Computed properties of Ta2MoS4Te2 (P3m1)

The starting structure is a calculated one from the Alexandria database (agm004562737).

VASP relaxed the cell in r2SCAN+D3(BJ), with PBE PAW potentials (S, Mo_sv, Te, Ta_pv), a 450 eV cutoff, Gaussian smearing of 0.1 eV. That geometry also served for the hybrid HSE06+D3(BJ) (VASP).

Computing times, on virtual CPUs of a shared Intel Xeon server
Method | k-points | One run
r2SCAN+D3(BJ) (VASP) | 10×10×2 | not given
r2SCAN+D3(BJ) (GPAW) | 10×10×2 | 2.1 min on 6 CPUs
r2SCAN+rVV10 (VASP) | 10×10×2 | not given
HSE06+D3(BJ) (VASP) | 10×10×2 | not given
One run is the wall time to compute the 9-atom cell from scratch, at fixed geometry with those k-points, plus any analysis of its bands, orbitals and charges, which differs between methods. HSE06+D3(BJ) (VASP) takes its exact exchange from every second k-point along each axis.

A machine-learned potential finds that this structure, once disturbed, distorts and gains at least 19 meV per atom. The formation energy's elemental references include the S8 molecule. HSE06+D3(BJ) tends to make a metal's bands too wide and its moments too large, so a GGA is often nearer to measurement. The density of states is a broadened average over interpolated bands, and can be 20% or more from the value at the Fermi level itself.

Trigonal, P3m1 (No. 156), with a = 3.374 Å, c = 19.901 Å
S 1a (0, 0, 0.2339), 1a (0, 0, 0.3883), 1b (1/3, 2/3, 0.0813), 1b (1/3, 2/3, 0.9270)
Mo 1a (0, 0, 0.6433)
Te 1b (1/3, 2/3, 0.5493), 1b (1/3, 2/3, 0.7372)
Ta 1a (0, 0, 0.0044), 1b (1/3, 2/3, 0.3108)

Formation energy (eV/atom): r2SCAN+D3(BJ) gives −0.913
Volume per atom (Å³): r2SCAN+D3(BJ) gives 21.80
Density of states at E_F (states/eV per atom): r2SCAN+D3(BJ) gives 0.70, HSE06+D3(BJ) gives 0.50

It has no band gap in r2SCAN+D3(BJ). It has none in HSE06+D3(BJ) either.